Magnetic moments of Li5CrF8 (R-3m)

The starting structure is that of Li5CuF8 (R-3m), with Cu replaced by Cr.

VASP relaxed the atoms and the lattice in PBE+U, with PBE PAW potentials (Li_sv, F, Cr_pv), a 520 eV cutoff, Gaussian smearing of 0.05 eV, U = 3.7 eV on Cr d and 5×5×5 k-points along the computed cell's own vectors. r2SCAN was run once at that geometry, with no U, from the same starting spins. Its potential for Cr has the 3p shell in the core. The spins are collinear and spin–orbit coupling is left out, so no moment has an orbital part. An atom's moment is the part within a sphere round it, so the atoms' moments needn't add up to the cell's. In a test, such moments on V to Ni lay typically 0.2 to 0.4 μB from measured ordered moments. In a test, a search of spin orders like the one below ended with antiparallel spins for three in four known antiferromagnets, and with parallel ones for seven in eight ferromagnets.

Computing times, on virtual CPUs of a shared server
Method | k-points | Work | Runs | Total CPU time
PBE+U (VASP) | 5×5×5 | 1 cell of 14 atoms, relaxed | 6 | 3.6 h
r2SCAN (VASP) | 5×5×5 | 1 cell of 14 atoms, fixed geometry | 1 | 21 min
A total includes any relaxation, mostly from another method's geometry, and further runs for band edges, spin states, other properties or references, whose cells and meshes can differ.

The PBE+U formation energy is against the pure elements, each relaxed by the same method but with no U on Cr. It includes the fitted corrections of Wang et al. (2021) that the Materials Project uses: −0.462 eV for each F and −1.999 eV for each Cr. In a test on known compounds, such values lay typically 0.05 eV per atom from measured enthalpies, and over 0.18 in one case of ten. It doesn't show whether the crystal is stable against other compounds.

The crystal is trigonal, R-3m (No. 166, hexagonal axes), with a = 5.839 Å, c = 14.787 Å. These and the sites are of the conventional cell, and the computed one has 14 atoms.

Element | Site | Position | Spin moment in PBE+U (μB) | Spin moment in r2SCAN (μB)
Li | 6c | 0, 0, 0.1397 | 0.00 | 0.00
Li | 9e | 0, 1/2, 0 | 0.00 | 0.00
F | 18h | 0.1779, 0.3559, 0.0888 | 0.00 | 0.01
F | 6c | 0, 0, 0.2656 | 0.00 | 0.00
Cr | 3b | 0, 0, 1/2 | 2.91 | 2.87

Property | Method and value
Net spin moment of the 14-atom cell | PBE+U gives 3.00 μB, r2SCAN gives 3.00 μB
Formation energy | PBE+U gives −3.172 eV/atom
Volume | PBE+U gives 10.39 Å³ per atom

In PBE+U the state given has parallel spins, and a gap at the computed k-points. Its spins started with sizes of 4 μB on Cr. The crystal was first relaxed from a start with parallel spins, and two other patterns of signs were then tried at that geometry. The first state is the one given. The nearest other had antiparallel spins that cancel, and lay within 1 meV per atom of Cr of it, above or below. So small a difference leaves the true order open. The relaxation kept the symmetry of the atoms and their starting spins. Any distortions of under 0.02 Å were then averaged out.